Relaxed structures: InGaN2

Biaxial strain was applied to InGaN2 in the (001) plane. Positive strain is tensile. Indices refer to the conventional cell of the ordered crystal (I-42d). The atoms and the rest of the lattice relaxed, so that the only stress is the imposed one.

InGaN2 (I-42d), -1% biaxial strain in the (001) plane, relaxed in r2SCAN (VASP):
{"group": "I-42d", "cell": {"a": 4.729, "c": 9.499}, "sites": [["Ga", "4b", 0, 0, 0.5], ["In", "4a", 0, 0, 0], ["N", "8d", 0.2139, 0.75, 0.625]]}

InGaN2 (I-42d), -1% biaxial strain in the (001) plane, relaxed in PBEsol (Quantum ESPRESSO):
{"group": "I-42d", "cell": {"a": 4.717, "c": 9.485}, "sites": [["Ga", "4b", 0, 0, 0.5], ["In", "4a", 0, 0, 0], ["N", "8d", 0.2139, 0.75, 0.625]]}

InGaN2 (I-42d), -0.5% biaxial strain in the (001) plane, relaxed in r2SCAN (VASP):
{"group": "I-42d", "cell": {"a": 4.753, "c": 9.439}, "sites": [["Ga", "4b", 0, 0, 0.5], ["In", "4a", 0, 0, 0], ["N", "8d", 0.214, 0.75, 0.625]]}

InGaN2 (I-42d), -0.5% biaxial strain in the (001) plane, relaxed in PBEsol (Quantum ESPRESSO):
{"group": "I-42d", "cell": {"a": 4.741, "c": 9.427}, "sites": [["Ga", "4b", 0, 0, 0.5], ["In", "4a", 0, 0, 0], ["N", "8d", 0.214, 0.75, 0.625]]}

InGaN2 (I-42d), +0.5% biaxial strain in the (001) plane, relaxed in r2SCAN (VASP):
{"group": "I-42d", "cell": {"a": 4.801, "c": 9.32}, "sites": [["Ga", "4b", 0, 0, 0.5], ["In", "4a", 0, 0, 0], ["N", "8d", 0.2141, 0.75, 0.625]]}

InGaN2 (I-42d), +0.5% biaxial strain in the (001) plane, relaxed in PBEsol (Quantum ESPRESSO):
{"group": "I-42d", "cell": {"a": 4.789, "c": 9.308}, "sites": [["Ga", "4b", 0, 0, 0.5], ["In", "4a", 0, 0, 0], ["N", "8d", 0.2141, 0.75, 0.625]]}

InGaN2 (I-42d), +1% biaxial strain in the (001) plane, relaxed in r2SCAN (VASP):
{"group": "I-42d", "cell": {"a": 4.825, "c": 9.259}, "sites": [["Ga", "4b", 0, 0, 0.5], ["In", "4a", 0, 0, 0], ["N", "8d", 0.2142, 0.75, 0.625]]}

InGaN2 (I-42d), +1% biaxial strain in the (001) plane, relaxed in PBEsol (Quantum ESPRESSO):
{"group": "I-42d", "cell": {"a": 4.813, "c": 9.247}, "sites": [["Ga", "4b", 0, 0, 0.5], ["In", "4a", 0, 0, 0], ["N", "8d", 0.2142, 0.75, 0.625]]}

InGaN2 (I-42d), +1% biaxial strain in the (001) plane, other dimensions held, relaxed in r2SCAN (VASP):
{"group": "I-42d", "cell": {"a": 4.825, "c": 9.38}, "sites": [["Ga", "4b", 0, 0, 0.5], ["In", "4a", 0, 0, 0], ["N", "8d", 0.2143, 0.75, 0.625]]}

InGaN2 (I-42d), +1% biaxial strain in the (001) plane, other dimensions held, relaxed in PBEsol (Quantum ESPRESSO):
{"group": "I-42d", "cell": {"a": 4.813, "c": 9.368}, "sites": [["Ga", "4b", 0, 0, 0.5], ["In", "4a", 0, 0, 0], ["N", "8d", 0.2143, 0.75, 0.625]]}
